Relaxed structures: LaNa2BiS4

A uniaxial stress strained LaNa2BiS4 along [001]. Positive strain is tensile. Indices refer to the conventional cell of the ordered crystal (P-1). The atoms and the rest of the lattice relaxed, so that the only stress is the imposed one.

LaNa2BiS4 (P-1), relaxed in r2SCAN (VASP):
{"group": "P-1", "cell": {"a": 8.198, "b": 8.257, "c": 9.177, "alpha": 103.01, "beta": 102.3, "gamma": 90.0}, "sites": [["Bi", "1d", 0.5, 0, 0], ["Bi", "2i", 0.1672, 0.1681, 0.6672], ["La", "1e", 0.5, 0.5, 0], ["La", "2i", 0.1666, 0.672, 0.6651], ["Na", "1a", 0, 0, 0], ["Na", "1c", 0, 0.5, 0], ["Na", "2i", 0.3327, 0.3282, 0.3336], ["Na", "2i", 0.3332, 0.8355, 0.3314], ["S", "2i", 0.074, 0.5862, 0.3343], ["S", "2i", 0.0801, 0.0806, 0.3429], ["S", "2i", 0.2556, 0.2449, 0.9953], ["S", "2i", 0.2574, 0.7526, 0.9951], ["S", "2i", 0.4077, 0.4146, 0.6685], ["S", "2i", 0.4128, 0.923, 0.6742]]}

LaNa2BiS4 (P-1), relaxed in PBEsol (VASP):
{"group": "P-1", "cell": {"a": 8.143, "b": 8.198, "c": 9.113, "alpha": 102.98, "beta": 102.37, "gamma": 90.01}, "sites": [["Bi", "1d", 0.5, 0, 0], ["Bi", "2i", 0.167, 0.168, 0.6674], ["La", "1e", 0.5, 0.5, 0], ["La", "2i", 0.1663, 0.6722, 0.6651], ["Na", "1a", 0, 0, 0], ["Na", "1c", 0, 0.5, 0], ["Na", "2i", 0.3332, 0.8339, 0.3308], ["Na", "2i", 0.3336, 0.3296, 0.3351], ["S", "2i", 0.0734, 0.5856, 0.3353], ["S", "2i", 0.0793, 0.0806, 0.3428], ["S", "2i", 0.2564, 0.2452, 0.9951], ["S", "2i", 0.2582, 0.7518, 0.9941], ["S", "2i", 0.407, 0.416, 0.6697], ["S", "2i", 0.4118, 0.923, 0.6743]]}

LaNa2BiS4 (P-1), -1% uniaxial strain along [001], relaxed in r2SCAN (VASP):
{"group": "P-1", "cell": {"a": 8.211, "b": 8.263, "c": 9.084, "alpha": 102.79, "beta": 101.96, "gamma": 90.12}, "sites": [["Bi", "1d", 0.5, 0, 0], ["Bi", "2i", 0.1673, 0.1679, 0.6674], ["La", "1e", 0.5, 0.5, 0], ["La", "2i", 0.1668, 0.6719, 0.6648], ["Na", "1a", 0, 0, 0], ["Na", "1c", 0, 0.5, 0], ["Na", "2i", 0.3325, 0.3277, 0.3349], ["Na", "2i", 0.3333, 0.8355, 0.3306], ["S", "2i", 0.073, 0.5862, 0.3326], ["S", "2i", 0.0791, 0.0805, 0.341], ["S", "2i", 0.2564, 0.2447, 0.997], ["S", "2i", 0.2582, 0.7526, 0.9964], ["S", "2i", 0.4072, 0.4146, 0.667], ["S", "2i", 0.4121, 0.9232, 0.6725]]}

LaNa2BiS4 (P-1), -1% uniaxial strain along [001], relaxed in PBEsol (VASP):
{"group": "P-1", "cell": {"a": 8.154, "b": 8.205, "c": 9.022, "alpha": 102.76, "beta": 102.01, "gamma": 90.12}, "sites": [["Bi", "1d", 0.5, 0, 0], ["Bi", "2i", 0.1671, 0.1679, 0.6675], ["La", "1e", 0.5, 0.5, 0], ["La", "2i", 0.1662, 0.6722, 0.665], ["Na", "1a", 0, 0, 0], ["Na", "1c", 0, 0.5, 0], ["Na", "2i", 0.3333, 0.8343, 0.331], ["Na", "2i", 0.3336, 0.3292, 0.3349], ["S", "2i", 0.0725, 0.5857, 0.3338], ["S", "2i", 0.0785, 0.0805, 0.341], ["S", "2i", 0.2572, 0.2451, 0.9967], ["S", "2i", 0.2591, 0.7518, 0.9956], ["S", "2i", 0.4061, 0.4159, 0.6682], ["S", "2i", 0.4109, 0.923, 0.6726]]}

LaNa2BiS4 (P-1), -2% uniaxial strain along [001], relaxed in r2SCAN (VASP):
{"group": "P-1", "cell": {"a": 8.223, "b": 8.272, "c": 8.992, "alpha": 102.58, "beta": 101.61, "gamma": 90.23}, "sites": [["Bi", "1d", 0.5, 0, 0], ["Bi", "2i", 0.1672, 0.1679, 0.6674], ["La", "1e", 0.5, 0.5, 0], ["La", "2i", 0.1663, 0.6721, 0.6649], ["Na", "1a", 0, 0, 0], ["Na", "1c", 0, 0.5, 0], ["Na", "2i", 0.3325, 0.3269, 0.334], ["Na", "2i", 0.3341, 0.8353, 0.3316], ["S", "2i", 0.0723, 0.5864, 0.3313], ["S", "2i", 0.0786, 0.0804, 0.3393], ["S", "2i", 0.2573, 0.2447, 0.9984], ["S", "2i", 0.2592, 0.7527, 0.9981], ["S", "2i", 0.406, 0.4147, 0.6655], ["S", "2i", 0.411, 0.9232, 0.6709]]}

LaNa2BiS4 (P-1), -2% uniaxial strain along [001], relaxed in PBEsol (VASP):
{"group": "P-1", "cell": {"a": 8.169, "b": 8.21, "c": 8.931, "alpha": 102.51, "beta": 101.64, "gamma": 90.25}, "sites": [["Bi", "1d", 0.5, 0, 0], ["Bi", "2i", 0.1671, 0.1678, 0.6675], ["La", "1e", 0.5, 0.5, 0], ["La", "2i", 0.166, 0.6723, 0.665], ["Na", "1a", 0, 0, 0], ["Na", "1c", 0, 0.5, 0], ["Na", "2i", 0.3336, 0.3289, 0.3348], ["Na", "2i", 0.3336, 0.8345, 0.3312], ["S", "2i", 0.0716, 0.5859, 0.3324], ["S", "2i", 0.0779, 0.0806, 0.3394], ["S", "2i", 0.2581, 0.245, 0.9982], ["S", "2i", 0.26, 0.7518, 0.9971], ["S", "2i", 0.405, 0.416, 0.6668], ["S", "2i", 0.41, 0.9231, 0.671]]}

LaNa2BiS4 (P-1), -3% uniaxial strain along [001], relaxed in r2SCAN (VASP):
{"group": "P-1", "cell": {"a": 8.232, "b": 8.279, "c": 8.9, "alpha": 102.32, "beta": 101.23, "gamma": 90.36}, "sites": [["Bi", "1d", 0.5, 0, 0], ["Bi", "2i", 0.1669, 0.1678, 0.6674], ["La", "1e", 0.5, 0.5, 0], ["La", "2i", 0.1658, 0.6722, 0.6651], ["Na", "1a", 0, 0, 0], ["Na", "1c", 0, 0.5, 0], ["Na", "2i", 0.3344, 0.326, 0.3338], ["Na", "2i", 0.3348, 0.8341, 0.3323], ["S", "2i", 0.0717, 0.5867, 0.3302], ["S", "2i", 0.0782, 0.0803, 0.3377], ["S", "2i", 0.258, 0.2445, 0.9998], ["S", "2i", 0.26, 0.7525, 0.9996], ["S", "2i", 0.4049, 0.415, 0.6643], ["S", "2i", 0.41, 0.9234, 0.6695]]}

LaNa2BiS4 (P-1), -3% uniaxial strain along [001], relaxed in PBEsol (VASP):
{"group": "P-1", "cell": {"a": 8.179, "b": 8.218, "c": 8.84, "alpha": 102.24, "beta": 101.24, "gamma": 90.37}, "sites": [["Bi", "1d", 0.5, 0, 0], ["Bi", "2i", 0.1672, 0.1678, 0.6676], ["La", "1e", 0.5, 0.5, 0], ["La", "2i", 0.166, 0.6723, 0.6649], ["Na", "1a", 0, 0, 0], ["Na", "1c", 0, 0.5, 0], ["Na", "2i", 0.3335, 0.3284, 0.3346], ["Na", "2i", 0.3336, 0.835, 0.3314], ["S", "2i", 0.071, 0.5861, 0.3311], ["S", "2i", 0.077, 0.0806, 0.3377], ["S", "2i", 0.2589, 0.2447, 0.9995], ["S", "2i", 0.2608, 0.7517, 0.9985], ["S", "2i", 0.4045, 0.416, 0.6654], ["S", "2i", 0.4093, 0.9233, 0.6696]]}

LaNa2BiS4 (P-1), -3% uniaxial strain along [001], other dimensions held, relaxed in r2SCAN (VASP):
{"group": "P-1", "cell": {"a": 8.186, "b": 8.244, "c": 8.9, "alpha": 102.64, "beta": 101.93, "gamma": 90.16}, "sites": [["Bi", "1d", 0.5, 0, 0], ["Bi", "2i", 0.1671, 0.1676, 0.6675], ["La", "1e", 0.5, 0.5, 0], ["La", "2i", 0.1659, 0.6724, 0.665], ["Na", "1a", 0, 0, 0], ["Na", "1c", 0, 0.5, 0], ["Na", "2i", 0.3335, 0.3275, 0.3337], ["Na", "2i", 0.3341, 0.8344, 0.3322], ["S", "2i", 0.0728, 0.5856, 0.3297], ["S", "2i", 0.079, 0.0793, 0.3372], ["S", "2i", 0.257, 0.2451, 0.0001], ["S", "2i", 0.2589, 0.7533, 0], ["S", "2i", 0.4061, 0.4144, 0.6639], ["S", "2i", 0.4111, 0.9228, 0.669]]}

LaNa2BiS4 (P-1), -3% uniaxial strain along [001], other dimensions held, relaxed in PBEsol (VASP):
{"group": "P-1", "cell": {"a": 8.131, "b": 8.186, "c": 8.839, "alpha": 102.61, "beta": 102.01, "gamma": 90.17}, "sites": [["Bi", "1d", 0.5, 0, 0], ["Bi", "2i", 0.1672, 0.1679, 0.6677], ["La", "1e", 0.5, 0.5, 0], ["La", "2i", 0.166, 0.6726, 0.6649], ["Na", "1a", 0, 0, 0], ["Na", "1c", 0, 0.5, 0], ["Na", "2i", 0.3333, 0.3288, 0.3344], ["Na", "2i", 0.3337, 0.8342, 0.3317], ["S", "2i", 0.072, 0.585, 0.3305], ["S", "2i", 0.0779, 0.0794, 0.3372], ["S", "2i", 0.2578, 0.2455, 0], ["S", "2i", 0.2596, 0.7525, 0.9991], ["S", "2i", 0.4055, 0.4155, 0.6649], ["S", "2i", 0.4103, 0.9226, 0.669]]}
